Cu2Mg2CO (R3m)

This crystal was modelled from Li2Mg2CO (R3m; itself made from LiMgN by substitution) by replacing Li by Na, then replacing Na by Cu.

Method
VASP relaxed the cell in PBEsol, with PBE PAW potentials (C, O, Mg, Cu), a 520 eV cutoff, Gaussian smearing of 0.1 eV. A copy was also relaxed with the machine-learned potential SevenNet-0.

Computing times, on virtual CPUs of a shared server
Method | k-points | One run
PBEsol (VASP) | 11×11×11 | 3.5 min on 1 CPU
SevenNet-0 | n/a | under 1 s on 1 CPU
One run is the wall time to compute the 6-atom cell from scratch, at fixed geometry with those k-points, plus any analysis of its bands, orbitals and charges, which differs between methods.

A machine-learned potential finds that this structure, once disturbed, distorts and gains at least 224 meV per atom. The density of states is a broadened average over interpolated bands, and can be 20% or more from the value at the Fermi level itself. The formation energy's elemental references include diamond-cubic C.

Properties
Method | Formation energy (eV/atom) | Volume per atom (Å³) | Density of states at E_F (states/eV per atom)
PBEsol | −0.200 | 11.78 | 0.21
SevenNet-0 | −0.077 | 11.81 | n/a

It has no band gap in PBEsol.

Stability
At 0 K, SevenNet-0 finds almost no stiffness against one strain.

Structure
The crystal is trigonal (R3m). Its primitive cell in POSCAR format:
Cu2Mg2CO
1.0
-3.6821 0 0
1.841 -3.1888 0
1.841 1.0629 6.0217
Cu C O Mg
2 1 1 2
Direct
0.7161 0.8581 0.5742
0.7768 0.3884 0.1653
0.004 0.502 0.5059
0.0052 0.0026 0.0078
0.248 0.624 0.8721
0.2498 0.1249 0.3747